Relaxed structures: Pt2Si

Hydrostatic pressure was applied to Pt2Si. The atoms and the lattice relaxed at each pressure.

Pt2Si (I4/mmm), relaxed in PBE (Quantum ESPRESSO):
{"group": "I4/mmm", "cell": {"a": 3.965, "c": 6.01}, "sites": [["Pt", "4d", 0, 0.5, 0.25], ["Si", "2a", 0, 0, 0]]}

Pt2Si (I4/mmm), at 2.5 GPa, relaxed in PBE (Quantum ESPRESSO):
{"group": "I4/mmm", "cell": {"a": 3.953, "c": 5.978}, "sites": [["Pt", "4d", 0, 0.5, 0.25], ["Si", "2a", 0, 0, 0]]}

Pt2Si (I4/mmm), at 5 GPa, relaxed in PBE (Quantum ESPRESSO):
{"group": "I4/mmm", "cell": {"a": 3.941, "c": 5.948}, "sites": [["Pt", "4d", 0, 0.5, 0.25], ["Si", "2a", 0, 0, 0]]}

Pt2Si (I4/mmm), at 10 GPa, relaxed in PBE (Quantum ESPRESSO):
{"group": "I4/mmm", "cell": {"a": 3.919, "c": 5.892}, "sites": [["Pt", "4d", 0, 0.5, 0.25], ["Si", "2a", 0, 0, 0]]}

Pt2Si (I4/mmm), at 10 GPa, relaxed in r2SCAN (VASP):
{"group": "I4/mmm", "cell": {"a": 3.902, "c": 5.861}, "sites": [["Pt", "4d", 0, 0.5, 0.25], ["Si", "2a", 0, 0, 0]]}
